Relaxed structures: MgCd2Se3

In MgCd2Se3, one Se atom in 12 (next to 4 Cd) was replaced by P, S or I. All runs used one cell of 24 atoms, in which the atoms and the lattice relaxed.

P substituting for Se (next to 4 Cd) in MgCd2Se3 (P3m1), 1 in 12, spin-polarized, relaxed in PBE (VASP):
{"group": "P3m1", "cell": {"a": 8.607, "c": 10.658}, "sites": [["Cd", "1a", 0, 0, 0.9889], ["Cd", "1b", "1/3", "2/3", 0.6633], ["Cd", "3d", 0.0016, 0.5008, 0.0022], ["Cd", "3d", 0.3169, 0.1585, 0.6623], ["Mg", "1c", "2/3", "1/3", 0.3357], ["Mg", "3d", 0.1665, 0.3331, 0.3354], ["P", "1a", 0, 0, 0.753], ["Se", "1b", "1/3", "2/3", 0.4109], ["Se", "1c", "2/3", "1/3", 0.0917], ["Se", "3d", 0.1654, 0.3309, 0.0919], ["Se", "3d", 0.3336, 0.1668, 0.41], ["Se", "3d", 0.5015, 0.003, 0.7503]]}

S substituting for Se (next to 4 Cd) in MgCd2Se3 (P3m1), 1 in 12, relaxed in PBE (VASP):
{"group": "P3m1", "cell": {"a": 8.647, "c": 10.563}, "sites": [["Cd", "1a", 0, 0, 0.9924], ["Cd", "1b", "1/3", "2/3", 0.6613], ["Cd", "3d", 0.3249, 0.1624, 0.6651], ["Cd", "3d", 0.5, 0.0001, 0.0033], ["Mg", "1c", "2/3", "1/3", 0.3394], ["Mg", "3d", 0.1661, 0.3321, 0.3345], ["S", "1a", 0, 0, 0.7483], ["Se", "1b", "1/3", "2/3", 0.4067], ["Se", "1c", "2/3", "1/3", 0.0937], ["Se", "3d", 0.1651, 0.3303, 0.089], ["Se", "3d", 0.3319, 0.1659, 0.4108], ["Se", "3d", 0.5004, 0.0007, 0.75]]}

I substituting for Se (next to 4 Cd) in MgCd2Se3 (P3m1), 1 in 12, relaxed in PBE (VASP):
{"group": "P3m1", "cell": {"a": 8.789, "c": 10.765}, "sites": [["Cd", "1a", 0, 0, 0.0447], ["Cd", "1b", "1/3", "2/3", 0.6585], ["Cd", "3d", 0.3695, 0.1848, 0.6507], ["Cd", "3d", 0.5015, 0.003, 0.0041], ["I", "1a", 0, 0, 0.7544], ["Mg", "1c", "2/3", "1/3", 0.3298], ["Mg", "3d", 0.1684, 0.3369, 0.3352], ["Se", "1b", "1/3", "2/3", 0.4087], ["Se", "1c", "2/3", "1/3", 0.0891], ["Se", "3d", 0.0042, 0.5021, 0.7516], ["Se", "3d", 0.1703, 0.3405, 0.0932], ["Se", "3d", 0.3338, 0.1669, 0.4035]]}
